Relaxed structures: Mg23ScB8N24

A second Sc atom was put on Mg sites at different distances from the first, in Sc-doped Mg3BN3. All runs used one cell of 56 atoms, in which the atoms and the lattice relaxed.

Mg23ScB8N24 (I4/mmm), relaxed in r2SCAN:
{"group": "I4/mmm", "cell": {"a": 8.799, "c": 15.478}, "sites": [["B", "4d", 0, 0.5, 0.25], ["B", "4e", 0, 0, 0.2442], ["B", "8f", 0.25, 0.25, 0.25], ["Mg", "2b", 0, 0, 0.5], ["Mg", "4c", 0, 0.5, 0], ["Mg", "8h", 0.2474, 0.2474, 0.5], ["Mg", "16n", 0, 0.2488, 0.3692], ["Mg", "16n", 0, 0.2538, 0.1311], ["N", "4e", 0, 0, 0.1572], ["N", "4e", 0, 0, 0.331], ["N", "8g", 0, 0.5, 0.1633], ["N", "8i", 0, 0.2489, 0], ["N", "8j", 0, 0.2499, 0.5], ["N", "16m", 0.2495, 0.2495, 0.1633], ["Sc", "2a", 0, 0, 0]]}

Mg23ScB8N24 (I4/mmm), relaxed in PBEsol:
{"group": "I4/mmm", "cell": {"a": 8.79, "c": 15.494}, "sites": [["B", "4d", 0, 0.5, 0.25], ["B", "4e", 0, 0, 0.2434], ["B", "8f", 0.25, 0.25, 0.25], ["Mg", "2b", 0, 0, 0.5], ["Mg", "4c", 0, 0.5, 0], ["Mg", "8h", 0.2478, 0.2478, 0.5], ["Mg", "16n", 0, 0.2488, 0.369], ["Mg", "16n", 0, 0.2537, 0.1311], ["N", "4e", 0, 0, 0.156], ["N", "4e", 0, 0, 0.3306], ["N", "8g", 0, 0.5, 0.1629], ["N", "8i", 0, 0.2484, 0], ["N", "8j", 0, 0.2499, 0.5], ["N", "16m", 0.2494, 0.2494, 0.1629], ["Sc", "2a", 0, 0, 0]]}

Mg23ScB8N24 (I4/mmm), relaxed in r2SCAN+rVV10:
{"group": "I4/mmm", "cell": {"a": 8.78, "c": 15.454}, "sites": [["B", "4d", 0, 0.5, 0.25], ["B", "4e", 0, 0, 0.2442], ["B", "8f", 0.25, 0.25, 0.25], ["Mg", "2b", 0, 0, 0.5], ["Mg", "4c", 0, 0.5, 0], ["Mg", "8h", 0.2475, 0.2475, 0.5], ["Mg", "16n", 0, 0.2488, 0.3692], ["Mg", "16n", 0, 0.2538, 0.1311], ["N", "4e", 0, 0, 0.157], ["N", "4e", 0, 0, 0.3311], ["N", "8g", 0, 0.5, 0.1631], ["N", "8i", 0, 0.249, 0], ["N", "8j", 0, 0.2499, 0.5], ["N", "16m", 0.2495, 0.2495, 0.1631], ["Sc", "2a", 0, 0, 0]]}

Mg11ScB4N12 (Cm), close pair, relaxed in r2SCAN:
{"group": "Cm", "cell": {"a": 17.734, "b": 8.763, "c": 8.777, "beta": 119.23}, "sites": [["B", "2a", 0.245, 0, 0.2008], ["B", "2a", 0.2517, 0.5, 0.2541], ["B", "2a", 0.2522, 0, 0.7548], ["B", "2a", 0.2564, 0.5, 0.7553], ["B", "4b", 0.2506, 0.228, 0.0065], ["B", "4b", 0.2512, 0.2533, 0.5025], ["Mg", "2a", 0.1279, 0.5, 0.377], ["Mg", "2a", 0.1311, 0.5, 0.8786], ["Mg", "2a", 0.1326, 0, 0.3804], ["Mg", "2a", 0.3616, 0, 0.1197], ["Mg", "2a", 0.368, 0.5, 0.1231], ["Mg", "2a", 0.3684, 0, 0.6161], ["Mg", "2a", 0.3715, 0.5, 0.6214], ["Mg", "2a", 0.495, 0, 0.4947], ["Mg", "2a", 0.4958, 0, 0.9968], ["Mg", "2a", 0.4987, 0.5, 0.4942], ["Mg", "4b", 0.0008, 0.2566, 0.7492], ["Mg", "4b", 0.1295, 0.2549, 0.6258], ["Mg", "4b", 0.1308, 0.2537, 0.1318], ["Mg", "4b", 0.3684, 0.2451, 0.3708], ["Mg", "4b", 0.3694, 0.2478, 0.873], ["Mg", "4b", 0.4954, 0.2462, 0.2488], ["N", "2a", 0.0001, 0, 0.2502], ["N", "2a", 0.0051, 0, 0.756], ["N", "2a", 0.156, 0, 0.1573], ["N", "2a", 0.1651, 0.5, 0.1642], ["N", "2a", 0.1653, 0, 0.6578], ["N", "2a", 0.1698, 0.5, 0.6653], ["N", "2a", 0.3299, 0, 0.3432], ["N", "2a", 0.3382, 0.5, 0.3437], ["N", "2a", 0.3388, 0, 0.8345], ["N", "2a", 0.3431, 0.5, 0.8449], ["N", "2a", 0.4969, 0, 0.2473], ["N", "2a", 0.4999, 0, 0.7501], ["N", "4b", 0.1634, 0.2544, 0.9091], ["N", "4b", 0.1646, 0.2515, 0.4125], ["N", "4b", 0.3374, 0.2563, 0.0897], ["N", "4b", 0.3376, 0.2554, 0.5931], ["N", "4b", 0.4992, 0.2509, 0.5004], ["N", "4b", 0.4998, 0.2511, 0.9999], ["Sc", "2a", 0.0036, 0, 0.0098], ["Sc", "2a", 0.1363, 0, 0.8826]]}

Mg11ScB4N12 (Cm), close pair, relaxed in PBEsol:
{"group": "Cm", "cell": {"a": 17.725, "b": 8.752, "c": 8.765, "beta": 119.13}, "sites": [["B", "2a", 0.2441, 0, 0.2002], ["B", "2a", 0.2519, 0.5, 0.2546], ["B", "2a", 0.252, 0, 0.7573], ["B", "2a", 0.2572, 0.5, 0.7557], ["B", "4b", 0.2501, 0.2251, 0.0065], ["B", "4b", 0.2512, 0.2533, 0.5025], ["Mg", "2a", 0.1284, 0.5, 0.3772], ["Mg", "2a", 0.1315, 0.5, 0.8787], ["Mg", "2a", 0.1328, 0, 0.3803], ["Mg", "2a", 0.3621, 0, 0.1196], ["Mg", "2a", 0.3678, 0.5, 0.1231], ["Mg", "2a", 0.3681, 0, 0.6165], ["Mg", "2a", 0.3716, 0.5, 0.6218], ["Mg", "2a", 0.4955, 0, 0.4952], ["Mg", "2a", 0.4961, 0, 0.9968], ["Mg", "2a", 0.4989, 0.5, 0.4942], ["Mg", "4b", 0.0009, 0.2564, 0.7496], ["Mg", "4b", 0.1298, 0.2544, 0.6262], ["Mg", "4b", 0.1309, 0.2535, 0.131], ["Mg", "4b", 0.3681, 0.2452, 0.3703], ["Mg", "4b", 0.3691, 0.2478, 0.8733], ["Mg", "4b", 0.4958, 0.2466, 0.249], ["N", "2a", 0.0002, 0, 0.2498], ["N", "2a", 0.0056, 0, 0.7567], ["N", "2a", 0.1549, 0, 0.1548], ["N", "2a", 0.1646, 0, 0.6575], ["N", "2a", 0.1649, 0.5, 0.1633], ["N", "2a", 0.1702, 0.5, 0.6654], ["N", "2a", 0.3291, 0, 0.3422], ["N", "2a", 0.3388, 0.5, 0.3448], ["N", "2a", 0.3391, 0, 0.8355], ["N", "2a", 0.3444, 0.5, 0.8464], ["N", "2a", 0.4972, 0, 0.2475], ["N", "2a", 0.5, 0, 0.7501], ["N", "4b", 0.1627, 0.2535, 0.9083], ["N", "4b", 0.1643, 0.251, 0.4115], ["N", "4b", 0.3372, 0.2559, 0.09], ["N", "4b", 0.3381, 0.2553, 0.594], ["N", "4b", 0.4991, 0.2509, 0.5003], ["N", "4b", 0.4997, 0.2517, 0.9997], ["Sc", "2a", 0.0034, 0, 0.0096], ["Sc", "2a", 0.1355, 0, 0.881]]}

Mg11ScB4N12 (Cm), close pair, relaxed in r2SCAN+rVV10:
{"group": "Cm", "cell": {"a": 17.696, "b": 8.745, "c": 8.759, "beta": 119.22}, "sites": [["B", "2a", 0.245, 0, 0.2007], ["B", "2a", 0.2517, 0.5, 0.254], ["B", "2a", 0.2521, 0, 0.755], ["B", "2a", 0.2564, 0.5, 0.7554], ["B", "4b", 0.2506, 0.2278, 0.0065], ["B", "4b", 0.2512, 0.253, 0.5024], ["Mg", "2a", 0.128, 0.5, 0.377], ["Mg", "2a", 0.1312, 0.5, 0.8786], ["Mg", "2a", 0.1326, 0, 0.3805], ["Mg", "2a", 0.3618, 0, 0.1197], ["Mg", "2a", 0.3679, 0.5, 0.1232], ["Mg", "2a", 0.3683, 0, 0.6163], ["Mg", "2a", 0.3714, 0.5, 0.6213], ["Mg", "2a", 0.4951, 0, 0.4948], ["Mg", "2a", 0.496, 0, 0.9969], ["Mg", "2a", 0.4987, 0.5, 0.4943], ["Mg", "4b", 0.0007, 0.2566, 0.7492], ["Mg", "4b", 0.1296, 0.2548, 0.6259], ["Mg", "4b", 0.1308, 0.2537, 0.1317], ["Mg", "4b", 0.3684, 0.2451, 0.3707], ["Mg", "4b", 0.3693, 0.2477, 0.873], ["Mg", "4b", 0.4955, 0.2463, 0.249], ["N", "2a", 0.0001, 0, 0.2503], ["N", "2a", 0.005, 0, 0.7557], ["N", "2a", 0.1558, 0, 0.157], ["N", "2a", 0.1649, 0.5, 0.1639], ["N", "2a", 0.165, 0, 0.6574], ["N", "2a", 0.1697, 0.5, 0.6651], ["N", "2a", 0.3301, 0, 0.3433], ["N", "2a", 0.3383, 0.5, 0.3439], ["N", "2a", 0.339, 0, 0.835], ["N", "2a", 0.3433, 0.5, 0.8452], ["N", "2a", 0.497, 0, 0.2474], ["N", "2a", 0.4999, 0, 0.7501], ["N", "4b", 0.1632, 0.2545, 0.9089], ["N", "4b", 0.1644, 0.2514, 0.4122], ["N", "4b", 0.3376, 0.2563, 0.0899], ["N", "4b", 0.3378, 0.2552, 0.5933], ["N", "4b", 0.4992, 0.2509, 0.5005], ["N", "4b", 0.4998, 0.251, 0.9998], ["Sc", "2a", 0.0035, 0, 0.0097], ["Sc", "2a", 0.1362, 0, 0.8823]]}

Mg11ScB4N12 (Cmmm), middle pair, relaxed in r2SCAN:
{"group": "Cmmm", "cell": {"a": 8.862, "b": 15.288, "c": 4.431}, "sites": [["B", "4f", 0.25, 0.25, 0.5], ["B", "4i", 0, 0.2452, 0], ["Mg", "2b", 0, 0.5, 0], ["Mg", "4h", 0.2452, 0.5, 0.5], ["Mg", "4j", 0, 0.1339, 0.5], ["Mg", "4j", 0, 0.3673, 0.5], ["Mg", "8p", 0.2453, 0.3669, 0], ["N", "2c", 0, 0.5, 0.5], ["N", "2d", 0, 0, 0.5], ["N", "4g", 0.2482, 0, 0], ["N", "4i", 0, 0.1569, 0], ["N", "4i", 0, 0.3332, 0], ["N", "8q", 0.2495, 0.1621, 0.5], ["Sc", "2a", 0, 0, 0]]}

Mg11ScB4N12 (Cmmm), middle pair, relaxed in PBEsol:
{"group": "Cmmm", "cell": {"a": 8.845, "b": 15.3, "c": 4.423}, "sites": [["B", "4f", 0.25, 0.25, 0.5], ["B", "4i", 0, 0.2446, 0], ["Mg", "2b", 0, 0.5, 0], ["Mg", "4h", 0.2459, 0.5, 0.5], ["Mg", "4j", 0, 0.1339, 0.5], ["Mg", "4j", 0, 0.367, 0.5], ["Mg", "8p", 0.2455, 0.3667, 0], ["N", "2c", 0, 0.5, 0.5], ["N", "2d", 0, 0, 0.5], ["N", "4g", 0.2477, 0, 0], ["N", "4i", 0, 0.1558, 0], ["N", "4i", 0, 0.333, 0], ["N", "8q", 0.2493, 0.1617, 0.5], ["Sc", "2a", 0, 0, 0]]}

Mg11ScB4N12 (Cmmm), middle pair, relaxed in r2SCAN+rVV10:
{"group": "Cmmm", "cell": {"a": 8.843, "b": 15.26, "c": 4.422}, "sites": [["B", "4f", 0.25, 0.25, 0.5], ["B", "4i", 0, 0.2453, 0], ["Mg", "2b", 0, 0.5, 0], ["Mg", "4h", 0.2453, 0.5, 0.5], ["Mg", "4j", 0, 0.134, 0.5], ["Mg", "4j", 0, 0.3672, 0.5], ["Mg", "8p", 0.2454, 0.3668, 0], ["N", "2c", 0, 0.5, 0.5], ["N", "2d", 0, 0, 0.5], ["N", "4g", 0.2483, 0, 0], ["N", "4i", 0, 0.1568, 0], ["N", "4i", 0, 0.3335, 0], ["N", "8q", 0.2494, 0.1619, 0.5], ["Sc", "2a", 0, 0, 0]]}

Mg11ScB4N12 (Cm), far pair, relaxed in r2SCAN:
{"group": "Cm", "cell": {"a": 17.747, "b": 8.762, "c": 8.772, "beta": 119.32}, "sites": [["B", "2a", 0.2451, 0, 0.201], ["B", "2a", 0.2487, 0.5, 0.2514], ["B", "2a", 0.2491, 0, 0.7553], ["B", "2a", 0.2557, 0.5, 0.7536], ["B", "4b", 0.2484, 0.2274, 0.0037], ["B", "4b", 0.2485, 0.253, 0.4998], ["Mg", "2a", 0.0001, 0.5, 0.9955], ["Mg", "2a", 0.0036, 0, 0.5042], ["Mg", "2a", 0.1285, 0.5, 0.3798], ["Mg", "2a", 0.1315, 0.5, 0.8792], ["Mg", "2a", 0.1324, 0, 0.381], ["Mg", "2a", 0.1382, 0, 0.8874], ["Mg", "2a", 0.3685, 0, 0.6159], ["Mg", "2a", 0.3686, 0.5, 0.1226], ["Mg", "2a", 0.3717, 0.5, 0.6192], ["Mg", "2a", 0.497, 0, 0.5026], ["Mg", "4b", 0.0047, 0.2518, 0.7529], ["Mg", "4b", 0.1305, 0.2521, 0.6312], ["Mg", "4b", 0.1319, 0.2511, 0.131], ["Mg", "4b", 0.3696, 0.2492, 0.3738], ["Mg", "4b", 0.3702, 0.2497, 0.8697], ["Mg", "4b", 0.4995, 0.2527, 0.2528], ["N", "2a", 0.0001, 0, 0.2502], ["N", "2a", 0.0027, 0, 0.7532], ["N", "2a", 0.1575, 0, 0.1626], ["N", "2a", 0.1622, 0.5, 0.1652], ["N", "2a", 0.1626, 0, 0.6558], ["N", "2a", 0.1692, 0.5, 0.6644], ["N", "2a", 0.3316, 0, 0.3394], ["N", "2a", 0.3353, 0.5, 0.3379], ["N", "2a", 0.3363, 0, 0.8336], ["N", "2a", 0.3425, 0.5, 0.8428], ["N", "2a", 0.4946, 0, 0.2456], ["N", "2a", 0.4999, 0, 0.7507], ["N", "4b", 0.0002, 0.2511, 0.5], ["N", "4b", 0.0008, 0.25, 0.0025], ["N", "4b", 0.1618, 0.2573, 0.9102], ["N", "4b", 0.162, 0.2529, 0.4116], ["N", "4b", 0.3351, 0.2533, 0.5886], ["N", "4b", 0.3358, 0.2543, 0.0854], ["Sc", "2a", 0.0056, 0, 0.0045], ["Sc", "2a", 0.3634, 0, 0.1188]]}

Mg11ScB4N12 (Cm), far pair, relaxed in PBEsol:
{"group": "Cm", "cell": {"a": 17.737, "b": 8.752, "c": 8.76, "beta": 119.21}, "sites": [["B", "2a", 0.2446, 0, 0.2012], ["B", "2a", 0.2486, 0.5, 0.2516], ["B", "2a", 0.2495, 0, 0.7593], ["B", "2a", 0.2561, 0.5, 0.7536], ["B", "4b", 0.2484, 0.2531, 0.4997], ["B", "4b", 0.2487, 0.2247, 0.0039], ["Mg", "2a", 0.0032, 0, 0.5036], ["Mg", "2a", 0.1285, 0.5, 0.3795], ["Mg", "2a", 0.1318, 0.5, 0.8793], ["Mg", "2a", 0.1325, 0, 0.381], ["Mg", "2a", 0.1375, 0, 0.8855], ["Mg", "2a", 0.3682, 0, 0.6162], ["Mg", "2a", 0.3683, 0.5, 0.1224], ["Mg", "2a", 0.3713, 0.5, 0.6193], ["Mg", "2a", 0.4974, 0, 0.503], ["Mg", "2a", 0.4999, 0, 0.9953], ["Mg", "4b", 0.0044, 0.2516, 0.7528], ["Mg", "4b", 0.1309, 0.2518, 0.6314], ["Mg", "4b", 0.132, 0.2512, 0.1305], ["Mg", "4b", 0.3694, 0.2491, 0.3732], ["Mg", "4b", 0.3701, 0.2495, 0.8703], ["Mg", "4b", 0.4994, 0.253, 0.2523], ["N", "2a", 0, 0, 0.2495], ["N", "2a", 0.0024, 0, 0.7532], ["N", "2a", 0.1567, 0, 0.1603], ["N", "2a", 0.1617, 0.5, 0.1643], ["N", "2a", 0.1626, 0, 0.6553], ["N", "2a", 0.1692, 0.5, 0.6637], ["N", "2a", 0.331, 0, 0.3384], ["N", "2a", 0.3357, 0.5, 0.3385], ["N", "2a", 0.3372, 0, 0.8359], ["N", "2a", 0.3434, 0.5, 0.8444], ["N", "2a", 0.4942, 0, 0.2451], ["N", "2a", 0.4998, 0, 0.7505], ["N", "4b", 0.0003, 0.2512, 0.5], ["N", "4b", 0.0009, 0.2495, 0.0026], ["N", "4b", 0.1615, 0.2527, 0.4103], ["N", "4b", 0.1619, 0.2569, 0.91], ["N", "4b", 0.3354, 0.2529, 0.5895], ["N", "4b", 0.3364, 0.2533, 0.0868], ["Sc", "2a", 0.0053, 0, 0.0043], ["Sc", "2a", 0.364, 0, 0.119]]}

Mg11ScB4N12 (Cm), far pair, relaxed in r2SCAN+rVV10:
{"group": "Cm", "cell": {"a": 17.713, "b": 8.744, "c": 8.754, "beta": 119.32}, "sites": [["B", "2a", 0.2451, 0, 0.2008], ["B", "2a", 0.2488, 0.5, 0.2514], ["B", "2a", 0.2492, 0, 0.7553], ["B", "2a", 0.2558, 0.5, 0.7538], ["B", "4b", 0.2484, 0.2272, 0.0038], ["B", "4b", 0.2485, 0.2529, 0.4998], ["Mg", "2a", 0.0002, 0.5, 0.9957], ["Mg", "2a", 0.0034, 0, 0.504], ["Mg", "2a", 0.1286, 0.5, 0.38], ["Mg", "2a", 0.1315, 0.5, 0.8793], ["Mg", "2a", 0.1325, 0, 0.3813], ["Mg", "2a", 0.138, 0, 0.8871], ["Mg", "2a", 0.3684, 0, 0.6158], ["Mg", "2a", 0.3685, 0.5, 0.1226], ["Mg", "2a", 0.3715, 0.5, 0.619], ["Mg", "2a", 0.497, 0, 0.5026], ["Mg", "4b", 0.0046, 0.2519, 0.7528], ["Mg", "4b", 0.1305, 0.2521, 0.6314], ["Mg", "4b", 0.1319, 0.251, 0.1311], ["Mg", "4b", 0.3695, 0.2491, 0.3736], ["Mg", "4b", 0.3701, 0.2496, 0.8697], ["Mg", "4b", 0.4996, 0.2527, 0.2529], ["N", "2a", 0.0001, 0, 0.2503], ["N", "2a", 0.0026, 0, 0.753], ["N", "2a", 0.1574, 0, 0.1623], ["N", "2a", 0.1621, 0.5, 0.1651], ["N", "2a", 0.1624, 0, 0.6558], ["N", "2a", 0.1691, 0.5, 0.6645], ["N", "2a", 0.3318, 0, 0.3396], ["N", "2a", 0.3355, 0.5, 0.338], ["N", "2a", 0.3366, 0, 0.8337], ["N", "2a", 0.3428, 0.5, 0.8431], ["N", "2a", 0.4948, 0, 0.2457], ["N", "2a", 0.4999, 0, 0.7507], ["N", "4b", 0.0002, 0.2511, 0.5], ["N", "4b", 0.0008, 0.2501, 0.0025], ["N", "4b", 0.1616, 0.2574, 0.9101], ["N", "4b", 0.1618, 0.2528, 0.4115], ["N", "4b", 0.3352, 0.2532, 0.5887], ["N", "4b", 0.336, 0.2544, 0.0855], ["Sc", "2a", 0.0054, 0, 0.0044], ["Sc", "2a", 0.3636, 0, 0.1188]]}
